Relaxed structures: CdLaAu2Zn2

A uniaxial stress strained CdLaAu2Zn2 along [11-20]. Positive strain is tensile. The atoms and the rest of the lattice relaxed, so that the only stress is the imposed one.

CdLaAu2Zn2 (P-3m1), relaxed in PBEsol:
{"group": "P-3m1", "cell": {"a": 4.485, "c": 6.911}, "sites": [["Au", "2d", "1/3", "2/3", 0.7218], ["Cd", "1b", 0, 0, 0.5], ["La", "1a", 0, 0, 0], ["Zn", "2d", "1/3", "2/3", 0.307]]}

CdLaAu2Zn2 (P-3m1), relaxed in HSE06:
{"group": "P-3m1", "cell": {"a": 4.554, "c": 7.018}, "sites": [["Au", "2d", "1/3", "2/3", 0.7239], ["Cd", "1b", 0, 0, 0.5], ["La", "1a", 0, 0, 0], ["Zn", "2d", "1/3", "2/3", 0.3087]]}

CdLaAu2Zn2 (P-3m1), +0.75% uniaxial strain along [11-20], relaxed in r2SCAN:
{"group": "C2/m", "cell": {"a": 7.78, "b": 4.538, "c": 7.058, "beta": 90.04}, "sites": [["Au", "4i", 0.1672, 0.5, 0.7218], ["Cd", "2c", 0, 0, 0.5], ["La", "2a", 0, 0, 0], ["Zn", "4i", 0.167, 0.5, 0.3104]]}

CdLaAu2Zn2 (P-3m1), +0.75% uniaxial strain along [11-20], relaxed in PBEsol:
{"group": "C2/m", "cell": {"a": 7.748, "b": 4.519, "c": 6.892, "beta": 90.06}, "sites": [["Au", "4i", 0.1671, 0.5, 0.7216], ["Cd", "2c", 0, 0, 0.5], ["La", "2a", 0, 0, 0], ["Zn", "4i", 0.1671, 0.5, 0.3062]]}

CdLaAu2Zn2 (P-3m1), +0.75% uniaxial strain along [11-20], relaxed in HSE06:
{"group": "C2/m", "cell": {"a": 7.87, "b": 4.588, "c": 6.997, "beta": 90.09}, "sites": [["Au", "4i", 0.1669, 0.5, 0.7237], ["Cd", "2c", 0, 0, 0.5], ["La", "2a", 0, 0, 0], ["Zn", "4i", 0.1671, 0.5, 0.3078]]}

CdLaAu2Zn2 (P-3m1), +1.5% uniaxial strain along [11-20], relaxed in r2SCAN:
{"group": "C2/m", "cell": {"a": 7.761, "b": 4.571, "c": 7.038, "beta": 90.09}, "sites": [["Au", "4i", 0.1676, 0.5, 0.7216], ["Cd", "2c", 0, 0, 0.5], ["La", "2a", 0, 0, 0], ["Zn", "4i", 0.1673, 0.5, 0.3095]]}

CdLaAu2Zn2 (P-3m1), +1.5% uniaxial strain along [11-20], relaxed in PBEsol:
{"group": "C2/m", "cell": {"a": 7.729, "b": 4.553, "c": 6.871, "beta": 90.12}, "sites": [["Au", "4i", 0.1674, 0.5, 0.7214], ["Cd", "2c", 0, 0, 0.5], ["La", "2a", 0, 0, 0], ["Zn", "4i", 0.1676, 0.5, 0.3053]]}

CdLaAu2Zn2 (P-3m1), +1.5% uniaxial strain along [11-20], relaxed in HSE06:
{"group": "C2/m", "cell": {"a": 7.853, "b": 4.623, "c": 6.974, "beta": 90.18}, "sites": [["Au", "4i", 0.1671, 0.5, 0.7235], ["Cd", "2c", 0, 0, 0.5], ["La", "2a", 0, 0, 0], ["Zn", "4i", 0.1676, 0.5, 0.3067]]}

CdLaAu2Zn2 (P-3m1), +2.25% uniaxial strain along [11-20], relaxed in r2SCAN:
{"group": "C2/m", "cell": {"a": 7.744, "b": 4.605, "c": 7.018, "beta": 90.14}, "sites": [["Au", "4i", 0.1679, 0.5, 0.7213], ["Cd", "2c", 0, 0, 0.5], ["La", "2a", 0, 0, 0], ["Zn", "4i", 0.1677, 0.5, 0.3086]]}

CdLaAu2Zn2 (P-3m1), +2.25% uniaxial strain along [11-20], relaxed in PBEsol:
{"group": "C2/m", "cell": {"a": 7.711, "b": 4.586, "c": 6.849, "beta": 90.19}, "sites": [["Au", "4i", 0.1677, 0.5, 0.7212], ["Cd", "2c", 0, 0, 0.5], ["La", "2a", 0, 0, 0], ["Zn", "4i", 0.1681, 0.5, 0.3044]]}

CdLaAu2Zn2 (P-3m1), +2.25% uniaxial strain along [11-20], relaxed in HSE06:
{"group": "C2/m", "cell": {"a": 7.838, "b": 4.657, "c": 6.952, "beta": 90.27}, "sites": [["Au", "4i", 0.1674, 0.5, 0.7232], ["Cd", "2c", 0, 0, 0.5], ["La", "2a", 0, 0, 0], ["Zn", "4i", 0.168, 0.5, 0.3057]]}

CdLaAu2Zn2 (P-3m1), +2.25% uniaxial strain along [11-20], other dimensions held, relaxed in r2SCAN:
{"group": "C2/m", "cell": {"a": 7.801, "b": 4.605, "c": 7.077, "beta": 90.0}, "sites": [["Au", "4i", 0.1678, 0.5, 0.2786], ["Cd", "2c", 0, 0, 0.5], ["La", "2a", 0, 0, 0], ["Zn", "4i", 0.1672, 0.5, 0.6909]]}

CdLaAu2Zn2 (P-3m1), +2.25% uniaxial strain along [11-20], other dimensions held, relaxed in PBEsol:
{"group": "C2/m", "cell": {"a": 7.769, "b": 4.586, "c": 6.911, "beta": 90.0}, "sites": [["Au", "4i", 0.1677, 0.5, 0.2789], ["Cd", "2c", 0, 0, 0.5], ["La", "2a", 0, 0, 0], ["Zn", "4i", 0.1675, 0.5, 0.6946]]}

CdLaAu2Zn2 (P-3m1), +2.25% uniaxial strain along [11-20], other dimensions held, relaxed in HSE06:
{"group": "C2/m", "cell": {"a": 7.888, "b": 4.657, "c": 7.019, "beta": 90.0}, "sites": [["Au", "4i", 0.1674, 0.5, 0.2766], ["Cd", "2c", 0, 0, 0.5], ["La", "2a", 0, 0, 0], ["Zn", "4i", 0.1674, 0.5, 0.6936]]}
